Relaxed structures: FePd8Cu2

In FePd8Cu2, a fraction x of the Cu atoms was replaced by Ni. Every composition used one cell of 11 atoms with 2 of these sites, and the atoms and the lattice relaxed.

FePd8Cu2 (C2/m), spin-polarized, relaxed in r2SCAN:
{"group": "C2/m", "cell": {"a": 13.702, "b": 3.898, "c": 6.084, "beta": 106.33}, "sites": [["Cu", "4i", 0.2264, 0.5, 0.636], ["Fe", "2a", 0, 0, 0], ["Pd", "4i", 0.0456, 0.5, 0.7318], ["Pd", "4i", 0.0952, 0, 0.4524], ["Pd", "4i", 0.1393, 0.5, 0.1894], ["Pd", "4i", 0.1803, 0, 0.9148]]}

FePd8CuNi (Cm), spin-polarized, relaxed in PBEsol:
{"group": "Cm", "cell": {"a": 13.603, "b": 3.842, "c": 6.033, "beta": 106.2}, "sites": [["Cu", "2a", 0.2266, 0.5, 0.6354], ["Fe", "2a", 0.4989, 0.5, 0.9983], ["Ni", "2a", 0.2745, 0, 0.3645], ["Pd", "2a", 0.0454, 0.5, 0.7316], ["Pd", "2a", 0.0961, 0, 0.4528], ["Pd", "2a", 0.1394, 0.5, 0.1898], ["Pd", "2a", 0.1806, 0, 0.9165], ["Pd", "2a", 0.319, 0.5, 0.0873], ["Pd", "2a", 0.3609, 0, 0.8105], ["Pd", "2a", 0.4043, 0.5, 0.5454], ["Pd", "2a", 0.4544, 0, 0.2678]]}

FePd8Ni2 (C2/m), spin-polarized, relaxed in PBEsol:
{"group": "C2/m", "cell": {"a": 13.598, "b": 3.832, "c": 6.01, "beta": 105.95}, "sites": [["Fe", "2a", 0, 0, 0], ["Ni", "4i", 0.226, 0.5, 0.6323], ["Pd", "4i", 0.0458, 0.5, 0.7319], ["Pd", "4i", 0.0963, 0, 0.4539], ["Pd", "4i", 0.1393, 0.5, 0.1904], ["Pd", "4i", 0.1813, 0, 0.9147]]}
